Relaxed structures: ZrTiN

One point defect at a time was put into ZrTiN: N vacancy; Zr vacancy; N interstitial. The perfect cell has 36 atoms. Its lattice was held, and the atoms relaxed.

A neutral N vacancy in ZrTiN (C2/m), 36-atom cell, relaxed in r2SCAN:
35
Lattice="3.3866 -4.7223 4.7372 -3.3866 -4.7223 -4.7372 7.9481 4.7223 -5.089" pbc="T T T"
Zr 5.246 0 -8.418
Zr 1.605 -3.147 -6.342
N 5.641 -3.166 -6.17
Ti 4.229 -1.662 -5.895
Ti 5.914 -3.131 -4.12
Ti 5.914 3.131 -4.12
Ti 5.959 0 -4.03
Ti 0.264 -4.722 -3.935
Ti 0.281 -1.581 -3.939
N 4.585 -4.722 -3.832
N 4.579 -1.58 -3.833
N 4.579 1.58 -3.833
N -1.066 -3.139 -3.665
Zr 8.63 -1.581 -3.647
Zr 8.63 1.581 -3.647
Zr 2.956 -3.151 -3.476
Zr 2.996 0 -3.487
Zr 4.997 -4.722 -1.628
Zr 4.991 -1.576 -1.605
Zr -0.657 -6.322 -1.441
Zr -0.657 -3.122 -1.441
N 9.028 -1.556 -1.432
N 3.359 -6.289 -1.256
N 3.359 -3.155 -1.256
N 3.349 0 -1.258
Ti 7.615 -3.06 -1.158
Ti 7.672 0 -1.151
Ti 2.007 -7.875 -0.98
Ti 2.027 -4.722 -0.967
Ti 2.007 -1.57 -0.98
Ti 3.668 -3.141 0.798
N 2.319 -4.722 1.085
N 2.32 -1.584 1.072
Zr 6.342 -1.571 1.261
Zr 2.724 -4.722 3.307

A neutral N vacancy in ZrTiN (C2/m), 36-atom cell, relaxed in PBEsol:
35
Lattice="3.4043 -4.7307 4.9414 -3.4043 -4.7307 -4.9414 7.4255 4.7307 -4.9052" pbc="T T T"
Zr 4.68 0 -8.233
Zr 1.349 -3.158 -6.503
N 5.205 -3.184 -6.099
Ti 3.835 -1.684 -5.74
Ti 0.124 -4.731 -4.097
Ti 5.562 -3.135 -4.092
Ti 0.159 -1.575 -4.105
Ti 5.553 0 -4.107
Ti 5.562 3.135 -4.092
N 4.249 -4.731 -3.726
N -1.172 -3.146 -3.748
N 4.234 -1.584 -3.729
N 4.234 1.584 -3.729
Zr 2.702 0 -3.36
Zr 2.676 -3.16 -3.346
Zr 8.095 -1.582 -3.317
Zr 8.095 1.582 -3.317
Zr -0.631 -6.337 -1.582
Zr 4.761 -4.731 -1.564
Zr -0.631 -3.124 -1.582
Zr 4.753 -1.573 -1.562
N 3.187 -6.306 -1.176
N 3.187 -3.156 -1.176
N 8.61 -1.546 -1.158
N 3.168 0 -1.18
Ti 1.852 -7.884 -0.815
Ti 1.859 -4.731 -0.822
Ti 7.239 -3.047 -0.798
Ti 1.852 -1.578 -0.815
Ti 7.271 0 -0.79
Ti 3.563 -3.155 0.836
N 2.237 -4.731 1.194
N 2.232 -1.585 1.193
Zr 6.08 -1.571 1.595
Zr 2.736 -4.731 3.351

A neutral Zr vacancy in ZrTiN (C2/m), 36-atom cell, relaxed in r2SCAN:
35
Lattice="3.3866 -4.7223 4.7372 -3.3866 -4.7223 -4.7372 7.9481 4.7223 -5.089" pbc="T T T"
Zr 1.601 -3.149 -6.349
N 5.622 -3.097 -6.209
N 5.665 0 -6.09
Ti 4.309 -1.51 -5.881
Ti 5.905 -3.107 -4.138
Ti 5.979 0 -4.071
Ti 5.905 3.107 -4.138
Ti 0.188 -4.722 -3.934
Ti 0.302 -1.546 -3.935
N 4.614 -4.722 -3.842
N 4.591 -1.575 -3.84
N 4.591 1.575 -3.84
N -1.018 -3.087 -3.673
Zr 8.666 -1.629 -3.69
Zr 8.666 1.629 -3.69
Zr 2.956 -3.152 -3.482
Zr 2.958 0 -3.452
Zr 4.975 -4.722 -1.614
Zr 4.988 -1.573 -1.611
Zr -0.708 -6.265 -1.476
Zr -0.708 -3.18 -1.476
N 9.009 -1.625 -1.471
N 3.357 -6.294 -1.261
N 3.357 -3.151 -1.261
N 3.295 0 -1.217
Ti 7.717 0 -1.161
Ti 7.696 -3.212 -1.144
Ti 2.017 -7.814 -0.957
Ti 1.999 -4.722 -0.965
Ti 2.017 -1.631 -0.957
Ti 3.689 -3.176 0.802
N 2.283 -4.722 1.104
N 2.369 -1.636 1.064
Zr 6.343 -1.57 1.255
Zr 2.665 -4.722 3.292

A neutral Zr vacancy in ZrTiN (C2/m), 36-atom cell, relaxed in PBEsol:
35
Lattice="3.4043 -4.7307 4.9414 -3.4043 -4.7307 -4.9414 7.4255 4.7307 -4.9052" pbc="T T T"
Zr 1.341 -3.156 -6.496
N 5.171 -3.117 -6.127
N 5.222 0 -6.03
Ti 3.895 -1.516 -5.746
Ti 0.068 -4.731 -4.077
Ti 5.547 -3.121 -4.104
Ti 0.179 -1.535 -4.112
Ti 5.547 3.121 -4.104
Ti 5.601 0 -4.024
N -1.119 -3.098 -3.757
N 4.277 -4.731 -3.732
N 4.247 -1.58 -3.734
N 4.247 1.58 -3.734
Zr 8.113 -1.647 -3.356
Zr 8.113 1.647 -3.356
Zr 2.68 -3.156 -3.346
Zr 2.685 0 -3.326
Zr -0.697 -6.285 -1.603
Zr 4.726 -4.731 -1.557
Zr -0.697 -3.177 -1.603
Zr 4.745 -1.575 -1.554
N 3.172 -6.306 -1.179
N 3.172 -3.155 -1.179
N 8.575 -1.613 -1.186
N 3.127 0 -1.133
Ti 1.869 -7.851 -0.792
Ti 1.838 -4.731 -0.813
Ti 7.3 -3.215 -0.804
Ti 1.869 -1.61 -0.792
Ti 7.307 0 -0.815
Ti 3.583 -3.196 0.83
N 2.199 -4.731 1.203
N 2.285 -1.633 1.184
Zr 6.084 -1.575 1.596
Zr 2.699 -4.731 3.332

A neutral N interstitial in ZrTiN (C2/m), 36-atom cell, relaxed in r2SCAN:
{"group": "C2/m", "cell": {"a": 11.647, "b": 9.445, "c": 10.833, "beta": 119.54}, "sites": [["N", "2b", 0, 0.5, 0], ["N", "4i", 0.2356, 0, 0.8615], ["N", "4i", 0.2489, 0, 0.368], ["N", "8j", 0.2487, 0.3333, 0.868], ["N", "8j", 0.2491, 0.3331, 0.3664], ["Ti", "4i", 0.1374, 0.5, 0.2257], ["Ti", "4i", 0.1393, 0.5, 0.7339], ["Ti", "8j", 0.1382, 0.1682, 0.7327], ["Ti", "8j", 0.1399, 0.1655, 0.2345], ["Zr", "4i", 0.1185, 0, 0.9698], ["Zr", "4i", 0.1228, 0, 0.4729], ["Zr", "8j", 0.1197, 0.3336, 0.4678], ["Zr", "8j", 0.1223, 0.3356, 0.9723]]}

A neutral N interstitial in ZrTiN (C2/m), 36-atom cell, relaxed in PBEsol:
{"group": "C2/m", "cell": {"a": 12.001, "b": 9.461, "c": 10.636, "beta": 123.22}, "sites": [["N", "2b", 0, 0.5, 0], ["N", "4i", 0.2348, 0, 0.8605], ["N", "4i", 0.2492, 0.5, 0.6298], ["N", "8j", 0.2487, 0.3332, 0.8704], ["N", "8j", 0.2491, 0.1681, 0.6298], ["Ti", "4i", 0.1387, 0.5, 0.7247], ["Ti", "4i", 0.1434, 0.5, 0.2237], ["Ti", "8j", 0.1377, 0.1691, 0.7221], ["Ti", "8j", 0.1417, 0.1648, 0.2255], ["Zr", "4i", 0.1192, 0, 0.9623], ["Zr", "4i", 0.1234, 0, 0.4628], ["Zr", "8j", 0.1206, 0.3337, 0.4594], ["Zr", "8j", 0.1211, 0.3375, 0.965]]}
